Relaxed structures: Ta3B2As

One point defect at a time was put into Ta3B2As: As vacancy; Ta interstitial. The perfect cell has 36 atoms. Its lattice was held, and the atoms relaxed.

Ta3B2As (P63/mmc), relaxed in r2SCAN (VASP):
{"group": "P6_3/mmc", "cell": {"a": 3.348, "c": 17.116}, "sites": [["As", "2b", 0, 0, 0.25], ["B", "4f", "1/3", "2/3", 0.5762], ["Ta", "2a", 0, 0, 0], ["Ta", "4f", "1/3", "2/3", 0.1438]]}

Ta3B2As (P63/mmc), relaxed in PBEsol (GPAW):
{"group": "P6_3/mmc", "cell": {"a": 3.322, "c": 17.1}, "sites": [["As", "2b", 0, 0, 0.25], ["B", "4f", "1/3", "2/3", 0.0757], ["Ta", "2a", 0, 0, 0], ["Ta", "4f", "1/3", "2/3", 0.6439]]}

A neutral As vacancy in Ta3B2As (P63/mmc), 36-atom cell, relaxed in r2SCAN (VASP):
{"group": "P-62m", "cell": {"a": 5.799, "c": 17.116}, "sites": [["As", "1b", 0, 0, 0.5], ["As", "2c", "1/3", "2/3", 0], ["As", "2d", "1/3", "2/3", 0.5], ["B", "6i", 0, 0.3349, 0.1721], ["B", "6i", 0, 0.6668, 0.3258], ["Ta", "2e", 0, 0, 0.2489], ["Ta", "4h", "1/3", "2/3", 0.2504], ["Ta", "6i", 0, 0.3333, 0.3932], ["Ta", "6i", 0, 0.6597, 0.1065]]}

A neutral As vacancy in Ta3B2As (P63/mmc), 36-atom cell, relaxed in PBEsol (GPAW):
{"group": "P-62m", "cell": {"a": 5.753, "c": 17.1}, "sites": [["As", "1a", 0, 0, 0], ["As", "2c", "1/3", "2/3", 0], ["As", "2d", "1/3", "2/3", 0.5], ["B", "6i", 0, 0.3331, 0.1748], ["B", "6i", 0, 0.6645, 0.3275], ["Ta", "2e", 0, 0, 0.2511], ["Ta", "4h", "1/3", "2/3", 0.2499], ["Ta", "6i", 0, 0.3385, 0.394], ["Ta", "6i", 0, 0.6666, 0.1067]]}

A neutral Ta interstitial in Ta3B2As (P63/mmc), 36-atom cell, relaxed in r2SCAN (VASP):
{"group": "P31m", "cell": {"a": 5.799, "c": 17.116}, "sites": [["As", "3c", 0, 0.6195, 0.2394], ["As", "3c", 0, 0.6668, 0.7512], ["B", "1a", 0, 0, 0.0643], ["B", "1a", 0, 0, 0.4217], ["B", "2b", "1/3", "2/3", 0.0687], ["B", "2b", "1/3", "2/3", 0.4411], ["B", "3c", 0, 0.3325, 0.9192], ["B", "3c", 0, 0.3353, 0.5838], ["Ta", "1a", 0, 0, 0.2871], ["Ta", "1a", 0, 0, 0.6489], ["Ta", "1a", 0, 0, 0.8538], ["Ta", "2b", "1/3", "2/3", 0.6486], ["Ta", "2b", "1/3", "2/3", 0.8538], ["Ta", "3c", 0, 0.3247, 0.1327], ["Ta", "3c", 0, 0.3819, 0.3709], ["Ta", "3c", 0, 0.6635, 0.9937], ["Ta", "3c", 0, 0.6757, 0.5096]]}

A neutral Ta interstitial in Ta3B2As (P63/mmc), 36-atom cell, relaxed in PBEsol (GPAW):
{"group": "P31m", "cell": {"a": 5.753, "c": 17.1}, "sites": [["As", "3c", 0, 0.3332, 0.2488], ["As", "3c", 0, 0.384, 0.7606], ["B", "1a", 0, 0, 0.5782], ["B", "1a", 0, 0, 0.937], ["B", "2b", "1/3", "2/3", 0.5579], ["B", "2b", "1/3", "2/3", 0.9316], ["B", "3c", 0, 0.6641, 0.4165], ["B", "3c", 0, 0.6679, 0.0805], ["Ta", "1a", 0, 0, 0.1464], ["Ta", "1a", 0, 0, 0.351], ["Ta", "1a", 0, 0, 0.7132], ["Ta", "2b", "1/3", "2/3", 0.1464], ["Ta", "2b", "1/3", "2/3", 0.3512], ["Ta", "3c", 0, 0.3236, 0.4901], ["Ta", "3c", 0, 0.3373, 0.0066], ["Ta", "3c", 0, 0.617, 0.6289], ["Ta", "3c", 0, 0.6778, 0.8676]]}
